RbNa2MnO4 (I-4)

RbNa2MnO4 was built from RbK2ReO4 (I-4) by replacing K by Na, then replacing Re by Mn.

How was it computed?
Structure relaxed by HSE06 in the program VASP. Also run on that structure: local-orbital LDA+U (SIESTA; U = 4 eV on Mn 3d). Relaxed separately: r2SCAN (VASP).

Computing times, on virtual CPUs of a shared Intel Xeon server
Method | k-points | One run
HSE06 (VASP) | 3×3×3 | not given
r2SCAN (VASP) | 6×6×6 | not given
LDA+U (SIESTA) | 6×6×6 | 81 s on 4 CPUs
rMS-RPBEl (VASP) | 6×6×6 | not given
DD-r2SCANH (VASP) | 3×3×3 | not given
One run is the wall time to compute the 8-atom cell from scratch, at fixed geometry with those k-points, plus any analysis of its bands, orbitals and charges, which differs between methods. One run of DD-r2SCANH (VASP) leaves out the run for its permittivity. Semilocal runs correct the energies, forces and stresses of HSE06 (VASP) for a coarse k-mesh, and a single run's time leaves them out.

The cell's proportions changed by 45% as it relaxed. The formation energy's elemental references include antiferromagnetic fcc Mn. The HSE06 k-mesh is coarse, which can put its gap about 0.05 eV off. Bulk RbNa2MnO4 was computed with parallel spins. At its relaxed geometry under PBEsol, the lower of two antiparallel starts ends within 15 meV per magnetic atom, so the true order is left open.

Where are the atoms?
The crystal is tetragonal (I-4). Its primitive cell in POSCAR format:
RbNa2MnO4
1.0
-2.5649 2.5649 5.1933
2.5649 -2.5649 5.1933
2.5649 2.5649 -5.1933
O Na Rb Mn
4 2 1 1
Direct
0.6171 0.1914 0.1238
0.5067 0.3829 0.5742
0.0675 0.4933 0.8762
0.8086 0.9325 0.4258
0.5 0.5 0
0.25 0.75 0.5
0 0 0
0.75 0.25 0.5

What is known of its stability?
At 0 K, the machine-learned potential PET-OMat-S finds it unstable, with imaginary vibration in a supercell of 64 atoms (down to 38i cm⁻¹).

What does the calculation predict?
Property | HSE06 | r2SCAN | LDA+U
Band gap (eV) | 3.41 | 1.69 | 1.56
Formation energy (eV/atom) | −1.511 | −1.794 | n/a
Spin moment per atom (μB) | 0.25 | 0.25 | 0.25
Volume per atom (Å³) | 17.08 | 16.84 | n/a

The hybrid DD-r2SCANH in the program VASP disagrees on the band gap, giving 5.24 eV. The Bethe-Salpeter method HSE06+BSE in the program VASP has no result, as it failed a test of convergence. PBEsol+DMFT in the program w2dynamics has no result, as its Monte Carlo chains stayed in different states.